Crystal record: Y3In5 (Cmmm)

Y3In5 was modelled from Sc3In5 (Cmmm) by replacing Sc by Y.

The geometry is from r2SCAN (our DFT code, 500 eV cutoff) under symmetry constraints. Single-point runs followed with all-electron LDA (FLEUR). Values from PBEsol (our DFT code) and the machine-learned potential MACE-MPA-0 follow a separate relaxation.

Computing times, on virtual CPUs of a shared AMD EPYC server
Method | k-points | One run
r2SCAN (our DFT code) | 6×6×8 | 82 s on 1 CPU
PBEsol (our DFT code) | 6×6×8 | 56 s on 1 CPU
LDA (FLEUR) | 6×6×8 | not given
r2SCAN+SOC (our DFT code) | 6×6×8 | 47 s on 4 CPUs
MACE-MPA-0 | n/a | under 1 s on 1 CPU
One run is the wall time to compute the 8-atom cell from scratch, at fixed geometry with those k-points, plus any analysis of its bands, orbitals and charges, which differs between methods.

The density of states is a broadened average over interpolated bands, and can be 20% or more from the value at the Fermi level itself.

The crystal is orthorhombic (Cmmm). Its primitive cell in POSCAR format:
Y3In5
1.0
4.5727 -4.734 0
4.5727 4.734 0
0 0 4.7377
Y In
3 5
Direct
0 0 0
0.726 0.274 0.5
0.274 0.726 0.5
0.5 0.5 0
0 0.5 0
0.5 0 0
0.234 0.234 0.5
0.766 0.766 0.5

At 0 K, PBEsol finds no imaginary vibration at the zone centre, though MACE-MPA-0 finds it unstable, with imaginary vibration in a supercell of 64 atoms (down to 32i cm⁻¹).

Property | r2SCAN | PBEsol | MACE-MPA-0 | LDA
Formation energy (eV/atom) | −0.571 | −0.513 | −0.448 | n/a
Volume per atom (Å³) | 25.64 | 24.73 | 26.26 | n/a
Bulk modulus (GPa) | 61 | 63 | 51 | n/a
Density of states at E_F (states/eV per atom) | 0.46 | 0.51 | n/a | 0.53
Shear modulus (GPa) | 33 | 34 | 24 | n/a
Debye temperature from elasticity (K) | 248 | 251 | 212 | n/a
Highest phonon at Γ (cm⁻¹) | n/a | 181 | 149 | n/a

It has no band gap in r2SCAN, and the states at the Fermi level are mainly Y d and In p.